ZnCd2HgS3Se (Pm)

This crystal was modelled from Cd3HgS3Se (Pm; itself made from CdS by substitution) by replacing 33.3% of the Cd by Zn in an ordered pattern.

Structure relaxed by HSE06 in our DFT code. Relaxed separately: r2SCAN (our DFT code) and the machine-learned potential SevenNet-l3i5.

Computing times, on virtual CPUs of a shared AMD EPYC server
Method | k-points | One run
HSE06 (our DFT code) | 3×5×3 | 59 s on 2 CPUs
r2SCAN (our DFT code) | 4×6×3 | 65 s on 1 CPU
r2SCAN+D4 (our DFT code) | 4×6×3 | 44 s on 1 CPU
HSE12s (our DFT code) | 3×5×3 | 81 s on 2 CPUs
SevenNet-l3i5 | n/a | under 1 s on 1 CPU
One run is the wall time to compute the 8-atom cell from scratch, at fixed geometry with those k-points, plus any analysis of its bands, orbitals and charges, which differs between methods. Semilocal runs correct the energies, forces and stresses of HSE06 (our DFT code) and HSE12s (our DFT code) for a coarse k-mesh, and a single run's time leaves them out.

Spin-orbit coupling is left out of the properties listed below, though the crystal holds Hg. The formation energy's elemental references include the S8 molecule. The HSE06 k-mesh is coarse, which can put its gap about 0.05 eV off.

{"space_group": "Pm (No. 6)", "abc_angstrom": [6.79, 4.115, 7.144], "angles": [90, 90.07, 90], "sites": [["S", "1b", 0.6189, 0.5, 0.848], ["S", "1a", 0.1209, 0, 0.667], ["S", "1a", 0.6113, 0, 0.3206], ["Se", "1b", 0.1505, 0.5, 0.1664], ["Zn", "1b", 0.5155, 0.5, 0.1654], ["Cd", "1b", 0.9937, 0.5, 0.831], ["Cd", "1a", 0.4957, 0, 0.6675], ["Hg", "1a", 0.9855, 0, 0.3342]]}

Method | Band gap (eV) | Formation energy (eV/atom) | Volume per atom (Å³) | Bulk modulus (GPa)
HSE06 | 1.39 | −0.674 | 24.95 | n/a
r2SCAN | 0.86 | −0.681 | 24.78 | n/a
SevenNet-l3i5 | n/a | −0.532 | 25.71 | 52

In HSE06 the gap is direct. vdW-DF3-opt2 typically makes a semiconductor's gap 1.2 eV too narrow. VdW-DF3-opt2 in the program Quantum ESPRESSO disagrees on the band gap, giving 0.22 eV. Local-orbital PBEsol+D3 in the program PySCF disagrees on the band gap, giving 0.30 eV.

At 0 K, HSE06 finds no imaginary vibration at the zone centre. Its HSE06 energy of mixing from Cd3HgS3Se and Zn3HgS3Se in the Pm structure is +10 meV/atom.